Relaxed structures: Y5Ir4In

Films of Y5Ir4In with (110) faces were cut to different thicknesses. Each has the bulk's composition, and bare surfaces. Indices refer to the conventional cell of the ordered crystal (P4/mmm). The in-plane lattice was held at the bulk's, and all atoms relaxed.

The (110) surface of Y5Ir4In (P4/mmm), 4.7 Å film, relaxed in r2SCAN:
20
Lattice="18.9192 0 0 0 4.744 0 0 0 15.3608" pbc="T T F"
Y 0 2.372 6.399
Y 3.431 2.372 6.396
Y 6.848 2.372 6.439
Y 12.071 2.372 6.439
Y 15.488 2.372 6.396
Ir 5.216 0 6.742
Ir 13.703 0 6.742
Ir 1.732 0 6.75
In 9.46 0 6.83
Ir 17.187 0 6.75
In 9.46 2.372 8.53
Ir 1.732 2.372 8.611
Ir 5.216 2.372 8.619
Ir 13.703 2.372 8.619
Ir 17.187 2.372 8.611
Y 6.848 0 8.922
Y 12.071 0 8.922
Y 0 0 8.962
Y 3.431 0 8.965
Y 15.488 0 8.965

The (110) surface of Y5Ir4In (P4/mmm), 4.7 Å film, relaxed in PBEsol:
20
Lattice="18.5559 0 0 0 4.7241 0 0 0 15.3608" pbc="T T F"
Y 0 2.362 6.398
Y 3.415 2.362 6.402
Y 6.801 2.362 6.425
Y 11.754 2.362 6.425
Y 15.141 2.362 6.402
In 9.278 0 6.744
Ir 1.718 0 6.782
Ir 5.183 0 6.765
Ir 13.373 0 6.765
Ir 16.838 0 6.782
Ir 1.718 2.362 8.579
Ir 5.183 2.362 8.596
In 9.278 2.362 8.617
Ir 13.373 2.362 8.596
Ir 16.838 2.362 8.579
Y 6.801 0 8.936
Y 11.754 0 8.936
Y 0 0 8.963
Y 3.415 0 8.959
Y 15.141 0 8.959

The (110) surface of Y5Ir4In (P4/mmm), 7.1 Å film, relaxed in r2SCAN:
30
Lattice="18.9192 0 0 0 4.744 0 0 0 17.7215" pbc="T T F"
Y 0 2.372 6.343
Y 3.39 2.372 6.354
Y 15.53 2.372 6.354
Y 6.8 2.372 6.451
Y 12.119 2.372 6.451
Ir 1.704 0 6.589
Ir 5.178 0 6.648
Ir 13.742 0 6.648
Ir 17.215 0 6.589
In 9.46 0 6.825
Y 0 0 8.861
Y 3.386 0 8.861
Y 6.82 0 8.861
Y 12.099 0 8.861
Y 15.533 0 8.861
Ir 1.712 2.372 8.861
Ir 5.164 2.372 8.861
In 9.46 2.372 8.861
Ir 13.755 2.372 8.861
Ir 17.207 2.372 8.861
In 9.46 0 10.897
Ir 1.704 0 11.132
Ir 5.178 0 11.074
Ir 13.742 0 11.074
Ir 17.215 0 11.132
Y 6.8 2.372 11.27
Y 12.119 2.372 11.27
Y 0 2.372 11.378
Y 3.39 2.372 11.367
Y 15.53 2.372 11.367

The (110) surface of Y5Ir4In (P4/mmm), 7.1 Å film, relaxed in PBEsol:
30
Lattice="18.5559 0 0 0 4.7241 0 0 0 17.7215" pbc="T T F"
Y 0 2.362 6.37
Y 3.346 2.362 6.384
Y 15.21 2.362 6.384
Y 6.707 2.362 6.462
Y 11.849 2.362 6.462
Ir 1.682 0 6.612
Ir 16.874 0 6.612
Ir 5.109 0 6.671
Ir 13.447 0 6.671
In 9.278 0 6.785
Y 0 0 8.861
Y 3.346 0 8.861
Y 6.749 0 8.861
Y 11.806 0 8.861
Y 15.21 0 8.861
Ir 1.691 2.362 8.861
Ir 5.102 2.362 8.861
In 9.278 2.362 8.861
Ir 13.454 2.362 8.861
Ir 16.865 2.362 8.861
In 9.278 0 10.937
Ir 1.682 0 11.109
Ir 5.109 0 11.05
Ir 13.447 0 11.05
Ir 16.874 0 11.109
Y 3.346 2.362 11.338
Y 6.707 2.362 11.259
Y 11.849 2.362 11.259
Y 15.21 2.362 11.338
Y 0 2.362 11.351

The (110) surface of Y5Ir4In (P4/mmm), 9.4 Å film, relaxed in r2SCAN:
40
Lattice="18.9192 0 0 0 4.744 0 0 0 20.0823" pbc="T T F"
Y 0 2.372 6.342
Y 3.458 2.372 6.346
Y 15.461 2.372 6.346
Y 6.91 2.372 6.363
Y 12.009 2.372 6.363
Ir 1.75 0 6.647
In 9.46 0 6.587
Ir 17.169 0 6.647
Ir 5.286 0 6.688
Ir 13.633 0 6.688
In 9.46 2.372 8.62
Y 0 0 8.847
Ir 1.751 2.372 8.756
Ir 5.296 2.372 8.771
Ir 13.623 2.372 8.771
Ir 17.168 2.372 8.756
Y 3.477 0 8.852
Y 6.979 0 8.851
Y 11.941 0 8.851
Y 15.442 0 8.852
Y 0 2.372 11.235
Y 3.477 2.372 11.231
Y 6.979 2.372 11.231
Y 11.941 2.372 11.231
Y 15.442 2.372 11.231
Ir 1.751 0 11.326
Ir 5.296 0 11.311
Ir 13.623 0 11.311
Ir 17.168 0 11.326
In 9.46 0 11.462
Ir 1.75 2.372 13.436
Ir 5.286 2.372 13.394
Ir 13.633 2.372 13.394
Ir 17.169 2.372 13.436
In 9.46 2.372 13.495
Y 0 0 13.741
Y 3.458 0 13.736
Y 6.91 0 13.72
Y 12.009 0 13.72
Y 15.461 0 13.736

The (110) surface of Y5Ir4In (P4/mmm), 9.4 Å film, relaxed in PBEsol:
40
Lattice="18.5559 0 0 0 4.7241 0 0 0 20.0823" pbc="T T F"
Y 0 2.362 6.379
Y 3.411 2.362 6.381
Y 6.809 2.362 6.372
Y 11.747 2.362 6.372
Y 15.145 2.362 6.381
In 9.278 0 6.577
Ir 1.725 0 6.684
Ir 5.208 0 6.714
Ir 13.348 0 6.714
Ir 16.831 0 6.684
In 9.278 2.362 8.647
Ir 1.73 2.362 8.759
Ir 5.229 2.362 8.761
Ir 13.327 2.362 8.761
Ir 16.826 2.362 8.759
Y 0 0 8.867
Y 3.436 0 8.87
Y 6.889 0 8.86
Y 11.667 0 8.86
Y 15.12 0 8.87
Y 0 2.362 11.216
Y 3.436 2.362 11.212
Y 6.889 2.362 11.222
Y 11.667 2.362 11.222
Y 15.12 2.362 11.212
Ir 1.73 0 11.323
Ir 5.229 0 11.321
Ir 13.327 0 11.321
Ir 16.826 0 11.323
In 9.278 0 11.435
Ir 1.725 2.362 13.399
Ir 5.208 2.362 13.368
Ir 13.348 2.362 13.368
Ir 16.831 2.362 13.399
In 9.278 2.362 13.506
Y 0 0 13.703
Y 3.411 0 13.702
Y 6.809 0 13.71
Y 11.747 0 13.71
Y 15.145 0 13.702
